Relaxed structures: Mg7ZnO8

In Mg7ZnO8, one Mg atom in 28 (site 4 of 4) was replaced by Ca or Ag. All runs used one cell of 64 atoms, in which the atoms and the lattice relaxed.

Mg7ZnO8 (P4/mmm), relaxed in HSE06:
{"group": "P4/mmm", "cell": {"a": 4.211, "c": 8.426}, "sites": [["Mg", "1a", 0, 0, 0], ["Mg", "1b", 0, 0, 0.5], ["Mg", "1d", 0.5, 0.5, 0.5], ["Mg", "4i", 0, 0.5, 0.25], ["O", "2e", 0, 0.5, 0.5], ["O", "2f", 0, 0.5, 0], ["O", "2g", 0, 0, 0.2493], ["O", "2h", 0.5, 0.5, 0.2534], ["Zn", "1c", 0.5, 0.5, 0]]}

Mg7ZnO8 (P4/mmm), relaxed in r2SCAN+D4:
{"group": "P4/mmm", "cell": {"a": 4.202, "c": 8.408}, "sites": [["Mg", "1a", 0, 0, 0], ["Mg", "1b", 0, 0, 0.5], ["Mg", "1d", 0.5, 0.5, 0.5], ["Mg", "4i", 0, 0.5, 0.2499], ["O", "2e", 0, 0.5, 0.5], ["O", "2f", 0, 0.5, 0], ["O", "2g", 0, 0, 0.2492], ["O", "2h", 0.5, 0.5, 0.2534], ["Zn", "1c", 0.5, 0.5, 0]]}

Ca substituting for Mg (site 4 of 4) in Mg7ZnO8 (P4/mmm), 1 in 28, relaxed in HSE06:
{"group": "I4/mmm", "cell": {"a": 8.474, "c": 16.921}, "sites": [["Ca", "2b", 0, 0, 0.5], ["Mg", "2a", 0, 0, 0], ["Mg", "4c", 0, 0.5, 0], ["Mg", "8f", 0.25, 0.25, 0.25], ["Mg", "8h", 0.2471, 0.2471, 0], ["Mg", "16n", 0, 0.2501, 0.1251], ["Mg", "16n", 0, 0.2531, 0.3731], ["O", "4e", 0, 0, 0.1236], ["O", "4e", 0, 0, 0.3692], ["O", "8g", 0, 0.5, 0.1242], ["O", "8i", 0, 0.2477, 0], ["O", "8j", 0, 0.2622, 0.5], ["O", "16m", 0.2497, 0.2497, 0.3747], ["O", "16n", 0, 0.2512, 0.2491], ["Zn", "4d", 0, 0.5, 0.25], ["Zn", "4e", 0, 0, 0.2485]]}

Ca substituting for Mg (site 4 of 4) in Mg7ZnO8 (P4/mmm), 1 in 28, relaxed in PBEsol:
{"group": "I4/mmm", "cell": {"a": 8.492, "c": 16.948}, "sites": [["Ca", "2b", 0, 0, 0.5], ["Mg", "2a", 0, 0, 0], ["Mg", "4c", 0, 0.5, 0], ["Mg", "8f", 0.25, 0.25, 0.25], ["Mg", "8h", 0.2473, 0.2473, 0], ["Mg", "16n", 0, 0.2501, 0.1253], ["Mg", "16n", 0, 0.2529, 0.373], ["O", "4e", 0, 0, 0.1238], ["O", "4e", 0, 0, 0.3693], ["O", "8g", 0, 0.5, 0.1243], ["O", "8i", 0, 0.2479, 0], ["O", "8j", 0, 0.2617, 0.5], ["O", "16m", 0.2497, 0.2497, 0.3747], ["O", "16n", 0, 0.2512, 0.2492], ["Zn", "4d", 0, 0.5, 0.25], ["Zn", "4e", 0, 0, 0.2485]]}

Ca substituting for Mg (site 4 of 4) in Mg7ZnO8 (P4/mmm), 1 in 28, relaxed in r2SCAN:
{"group": "I4/mmm", "cell": {"a": 8.478, "c": 16.926}, "sites": [["Ca", "2b", 0, 0, 0.5], ["Mg", "2a", 0, 0, 0], ["Mg", "4c", 0, 0.5, 0], ["Mg", "8f", 0.25, 0.25, 0.25], ["Mg", "8h", 0.2472, 0.2472, 0], ["Mg", "16n", 0, 0.2502, 0.1251], ["Mg", "16n", 0, 0.253, 0.3731], ["O", "4e", 0, 0, 0.1236], ["O", "4e", 0, 0, 0.3691], ["O", "8g", 0, 0.5, 0.1242], ["O", "8i", 0, 0.2478, 0], ["O", "8j", 0, 0.2623, 0.5], ["O", "16m", 0.2496, 0.2496, 0.3747], ["O", "16n", 0, 0.2513, 0.2491], ["Zn", "4d", 0, 0.5, 0.25], ["Zn", "4e", 0, 0, 0.2484]]}

Ca substituting for Mg (site 4 of 4) in Mg7ZnO8 (P4/mmm), 1 in 28, relaxed in r2SCAN+D4:
{"group": "I4/mmm", "cell": {"a": 8.456, "c": 16.883}, "sites": [["Ca", "2b", 0, 0, 0.5], ["Mg", "2a", 0, 0, 0], ["Mg", "4c", 0, 0.5, 0], ["Mg", "8f", 0.25, 0.25, 0.25], ["Mg", "8h", 0.2472, 0.2472, 0], ["Mg", "16n", 0, 0.2502, 0.1251], ["Mg", "16n", 0, 0.253, 0.3731], ["O", "4e", 0, 0, 0.1235], ["O", "4e", 0, 0, 0.3691], ["O", "8g", 0, 0.5, 0.1241], ["O", "8i", 0, 0.2478, 0], ["O", "8j", 0, 0.2622, 0.5], ["O", "16m", 0.2496, 0.2496, 0.3747], ["O", "16n", 0, 0.2512, 0.2491], ["Zn", "4d", 0, 0.5, 0.25], ["Zn", "4e", 0, 0, 0.2483]]}

Ag substituting for Mg (site 4 of 4) in Mg7ZnO8 (P4/mmm), 1 in 28, spin-polarized, relaxed in HSE06:
{"group": "I4/mmm", "cell": {"a": 8.484, "c": 16.824}, "sites": [["Ag", "2b", 0, 0, 0.5], ["Mg", "2a", 0, 0, 0], ["Mg", "4c", 0, 0.5, 0], ["Mg", "8f", 0.25, 0.25, 0.25], ["Mg", "8h", 0.2489, 0.2489, 0], ["Mg", "16n", 0, 0.2503, 0.1247], ["Mg", "16n", 0, 0.2525, 0.3748], ["O", "4e", 0, 0, 0.1234], ["O", "4e", 0, 0, 0.3733], ["O", "8g", 0, 0.5, 0.1251], ["O", "8i", 0, 0.2478, 0], ["O", "8j", 0, 0.2669, 0.5], ["O", "16m", 0.2495, 0.2495, 0.3748], ["O", "16n", 0, 0.2493, 0.2498], ["Zn", "4d", 0, 0.5, 0.25], ["Zn", "4e", 0, 0, 0.2473]]}

Ag substituting for Mg (site 4 of 4) in Mg7ZnO8 (P4/mmm), 1 in 28, spin-polarized, relaxed in PBEsol:
{"group": "I4/mmm", "cell": {"a": 8.501, "c": 16.854}, "sites": [["Ag", "2b", 0, 0, 0.5], ["Mg", "2a", 0, 0, 0], ["Mg", "4c", 0, 0.5, 0], ["Mg", "8f", 0.25, 0.25, 0.25], ["Mg", "8h", 0.2494, 0.2494, 0], ["Mg", "16n", 0, 0.2504, 0.1249], ["Mg", "16n", 0, 0.2518, 0.3747], ["O", "4e", 0, 0, 0.1238], ["O", "4e", 0, 0, 0.3713], ["O", "8g", 0, 0.5, 0.1254], ["O", "8i", 0, 0.2478, 0], ["O", "8j", 0, 0.2671, 0.5], ["O", "16m", 0.2494, 0.2494, 0.3747], ["O", "16n", 0, 0.2494, 0.2497], ["Zn", "4d", 0, 0.5, 0.25], ["Zn", "4e", 0, 0, 0.2472]]}

Ag substituting for Mg (site 4 of 4) in Mg7ZnO8 (P4/mmm), 1 in 28, spin-polarized, relaxed in r2SCAN:
{"group": "I4/mmm", "cell": {"a": 8.49, "c": 16.833}, "sites": [["Ag", "2b", 0, 0, 0.5], ["Mg", "2a", 0, 0, 0], ["Mg", "4c", 0, 0.5, 0], ["Mg", "8f", 0.25, 0.25, 0.25], ["Mg", "8h", 0.2491, 0.2491, 0], ["Mg", "16n", 0, 0.2504, 0.1248], ["Mg", "16n", 0, 0.2523, 0.3747], ["O", "4e", 0, 0, 0.1236], ["O", "4e", 0, 0, 0.3717], ["O", "8g", 0, 0.5, 0.1252], ["O", "8i", 0, 0.2477, 0], ["O", "8j", 0, 0.2674, 0.5], ["O", "16m", 0.2494, 0.2494, 0.3747], ["O", "16n", 0, 0.2495, 0.2497], ["Zn", "4d", 0, 0.5, 0.25], ["Zn", "4e", 0, 0, 0.2473]]}

Ag substituting for Mg (site 4 of 4) in Mg7ZnO8 (P4/mmm), 1 in 28, spin-polarized, relaxed in r2SCAN+D4:
{"group": "I4/mmm", "cell": {"a": 8.467, "c": 16.792}, "sites": [["Ag", "2b", 0, 0, 0.5], ["Mg", "2a", 0, 0, 0], ["Mg", "4c", 0, 0.5, 0], ["Mg", "8f", 0.25, 0.25, 0.25], ["Mg", "8h", 0.249, 0.249, 0], ["Mg", "16n", 0, 0.2504, 0.1247], ["Mg", "16n", 0, 0.2524, 0.3747], ["O", "4e", 0, 0, 0.1236], ["O", "4e", 0, 0, 0.3715], ["O", "8g", 0, 0.5, 0.1251], ["O", "8i", 0, 0.2477, 0], ["O", "8j", 0, 0.2675, 0.5], ["O", "16m", 0.2494, 0.2494, 0.3747], ["O", "16n", 0, 0.2495, 0.2497], ["Zn", "4d", 0, 0.5, 0.25], ["Zn", "4e", 0, 0, 0.2473]]}
